Relaxed structures: ReMoO6

In ReMoO6, one Mo atom in 4 was replaced by V, Nb or Ta. All runs used one cell of 32 atoms, in which the atoms and the lattice relaxed.

V substituting for Mo in ReMoO6 (P4mm), 1 in 4, relaxed in PBEsol (VASP):
{"group": "I4mm", "cell": {"a": 10.579, "c": 7.673}, "sites": [["Mo", "2a", 0, 0, 0.7203], ["Mo", "4b", 0, 0.5, 0.226], ["O", "2a", 0, 0, 0.003], ["O", "2a", 0, 0, 0.4949], ["O", "4b", 0, 0.5, 0.4949], ["O", "8c", 0.125, 0.125, 0.2496], ["O", "8c", 0.1267, 0.1267, 0.7507], ["O", "8c", 0.2495, 0.2495, 0.5059], ["O", "16e", 0.1253, 0.3737, 0.2507], ["Re", "8c", 0.247, 0.247, 0.2731], ["V", "2a", 0, 0, 0.2172]]}

Nb substituting for Mo in ReMoO6 (P4mm), 1 in 4, relaxed in PBEsol (VASP):
{"group": "I4mm", "cell": {"a": 10.663, "c": 7.708}, "sites": [["Mo", "2a", 0, 0, 0.7225], ["Mo", "4b", 0, 0.5, 0.2303], ["Nb", "2a", 0, 0, 0.2185], ["O", "2a", 0, 0, 0.4948], ["O", "2a", 0, 0, 0.9832], ["O", "4b", 0, 0.5, 0.4997], ["O", "8c", 0.1265, 0.1265, 0.7449], ["O", "8c", 0.1291, 0.1291, 0.2491], ["O", "8c", 0.2488, 0.2488, 0.0053], ["O", "16e", 0.1253, 0.3735, 0.7534], ["Re", "8c", 0.2493, 0.2493, 0.7742]]}

Ta substituting for Mo in ReMoO6 (P4mm), 1 in 4, relaxed in PBEsol (VASP) (doubtful):
{"group": "I4mm", "cell": {"a": 10.678, "c": 7.681}, "sites": [["Mo", "2a", 0, 0, 0.7279], ["Mo", "4b", 0, 0.5, 0.2306], ["O", "2a", 0, 0, 0.4964], ["O", "2a", 0, 0, 0.9831], ["O", "4b", 0, 0.5, 0.4988], ["O", "8c", 0.1266, 0.1266, 0.7453], ["O", "8c", 0.129, 0.129, 0.2502], ["O", "8c", 0.2486, 0.2486, 0.0047], ["O", "16e", 0.1253, 0.3735, 0.7524], ["Re", "8c", 0.2491, 0.2491, 0.7721], ["Ta", "2a", 0, 0, 0.2252]]}
